Relaxed structures: Pd4Au5

The outermost plane of Au on both faces of a (100) film of Pd4Au5 was replaced by Cu, Zn or Ag. The film has 18 atoms in its cell. They relaxed, at the in-plane lattice that an earlier step gave it.

A (100) film of Pd4Au5, about 8 Å thick ({110} on the underlying cubic axes), relaxed in PBEsol:
18
Lattice="3.9486 0 0 0 8.5012 0 0 0 20.1416" pbc="T T F"
Au 0 0 6.558
Pd 0 2.819 6.621
Pd 0 5.682 6.621
Au 1.974 1.433 7.918
Au 1.974 4.251 7.857
Au 1.974 7.069 7.918
Au 0 0 9.428
Pd 0 2.833 9.352
Pd 0 5.668 9.352
Au 1.974 4.251 10.713
Pd 1.974 1.418 10.79
Pd 1.974 7.083 10.79
Au 0 2.818 12.224
Au 0 5.683 12.224
Au 0 0 12.285
Pd 1.974 1.431 13.521
Pd 1.974 7.07 13.521
Au 1.974 4.251 13.583

A (100) film of Pd4Au5, about 8 Å thick ({110} on the underlying cubic axes), relaxed in r2SCAN:
18
Lattice="3.9486 0 0 0 8.5012 0 0 0 20.1416" pbc="T T F"
Au 0 0 6.463
Pd 0 2.808 6.529
Pd 0 5.693 6.529
Au 1.974 4.251 7.797
Au 1.974 1.429 7.877
Au 1.974 7.072 7.877
Pd 0 2.836 9.326
Pd 0 5.665 9.326
Au 0 0 9.423
Au 1.974 4.251 10.719
Pd 1.974 1.415 10.816
Pd 1.974 7.086 10.816
Au 0 0 12.345
Au 0 2.821 12.264
Au 0 5.68 12.264
Pd 1.974 1.442 13.612
Pd 1.974 7.059 13.612
Au 1.974 4.251 13.678

A (100) film of Pd4Au5, about 8 Å thick ({110} on the underlying cubic axes), with Cu for the outermost Au, relaxed in PBEsol:
18
Lattice="3.9486 0 0 0 8.5012 0 0 0 20.0247" pbc="T T F"
Pd 0 2.78 6.593
Pd 0 5.721 6.593
Cu 0 0 6.821
Au 1.974 1.402 7.833
Au 1.974 4.251 7.778
Au 1.974 7.099 7.833
Pd 0 2.825 9.289
Pd 0 5.676 9.289
Au 0 0 9.397
Au 1.974 4.251 10.628
Pd 1.974 1.425 10.735
Pd 1.974 7.076 10.735
Au 0 0 12.247
Au 0 2.849 12.192
Au 0 5.652 12.192
Cu 1.974 4.251 13.203
Pd 1.974 1.47 13.432
Pd 1.974 7.031 13.432

A (100) film of Pd4Au5, about 8 Å thick ({110} on the underlying cubic axes), with Cu for the outermost Au, relaxed in r2SCAN:
18
Lattice="3.9486 0 0 0 8.5012 0 0 0 20.0247" pbc="T T F"
Pd 0 2.757 6.501
Pd 0 5.744 6.501
Cu 0 0 6.776
Au 1.974 4.251 7.71
Au 1.974 1.402 7.792
Au 1.974 7.1 7.792
Pd 0 2.83 9.259
Pd 0 5.671 9.259
Au 0 0 9.394
Au 1.974 4.251 10.631
Pd 1.974 1.421 10.766
Pd 1.974 7.081 10.766
Au 0 2.849 12.233
Au 0 5.652 12.233
Au 0 0 12.315
Cu 1.974 4.251 13.248
Pd 1.974 1.493 13.523
Pd 1.974 7.008 13.523

A (100) film of Pd4Au5, about 8 Å thick ({110} on the underlying cubic axes), with Zn for the outermost Au, relaxed in PBEsol:
18
Lattice="3.9486 0 0 0 8.5012 0 0 0 20.0247" pbc="T T F"
Pd 0 2.704 6.56
Pd 0 5.797 6.56
Zn 0 0 6.759
Au 1.974 4.251 7.716
Au 1.974 1.409 7.873
Au 1.974 7.092 7.873
Pd 0 2.839 9.27
Pd 0 5.662 9.27
Au 0 0 9.422
Au 1.974 4.251 10.603
Pd 1.974 1.411 10.755
Pd 1.974 7.09 10.755
Au 0 2.842 12.152
Au 0 5.66 12.152
Au 0 0 12.309
Zn 1.974 4.251 13.265
Pd 1.974 1.547 13.464
Pd 1.974 6.955 13.464

A (100) film of Pd4Au5, about 8 Å thick ({110} on the underlying cubic axes), with Zn for the outermost Au, relaxed in r2SCAN:
18
Lattice="3.9486 0 0 0 8.5012 0 0 0 20.0247" pbc="T T F"
Pd 0 2.661 6.47
Pd 0 5.84 6.47
Zn 0 0 6.713
Au 1.974 4.251 7.634
Au 1.974 1.407 7.841
Au 1.974 7.094 7.841
Pd 0 2.844 9.238
Pd 0 5.658 9.238
Au 0 0 9.426
Au 1.974 4.251 10.599
Pd 1.974 1.407 10.786
Pd 1.974 7.094 10.786
Au 0 2.844 12.184
Au 0 5.658 12.184
Au 0 0 12.39
Zn 1.974 4.251 13.311
Pd 1.974 1.59 13.555
Pd 1.974 6.912 13.555

A (100) film of Pd4Au5, about 8 Å thick ({110} on the underlying cubic axes), with Ag for the outermost Au, relaxed in PBEsol:
18
Lattice="3.9486 0 0 0 8.5012 0 0 0 20.0247" pbc="T T F"
Ag 0 0 6.452
Pd 0 2.846 6.597
Pd 0 5.655 6.597
Au 1.974 1.428 7.842
Au 1.974 4.251 7.847
Au 1.974 7.074 7.842
Au 0 0 9.316
Pd 0 2.834 9.316
Pd 0 5.667 9.316
Pd 1.974 1.416 10.709
Au 1.974 4.251 10.709
Pd 1.974 7.085 10.709
Au 0 0 12.177
Au 0 2.823 12.183
Au 0 5.678 12.183
Pd 1.974 1.405 13.428
Pd 1.974 7.096 13.428
Ag 1.974 4.251 13.573

A (100) film of Pd4Au5, about 8 Å thick ({110} on the underlying cubic axes), with Ag for the outermost Au, relaxed in r2SCAN:
18
Lattice="3.9486 0 0 0 8.5012 0 0 0 20.0247" pbc="T T F"
Ag 0 0 6.358
Pd 0 2.833 6.507
Pd 0 5.669 6.507
Au 1.974 1.424 7.801
Au 1.974 4.251 7.785
Au 1.974 7.077 7.801
Au 0 0 9.31
Pd 0 2.838 9.29
Pd 0 5.663 9.29
Pd 1.974 1.412 10.735
Au 1.974 4.251 10.715
Pd 1.974 7.089 10.735
Au 0 0 12.239
Au 0 2.826 12.224
Au 0 5.675 12.224
Pd 1.974 1.418 13.518
Pd 1.974 7.083 13.518
Ag 1.974 4.251 13.667
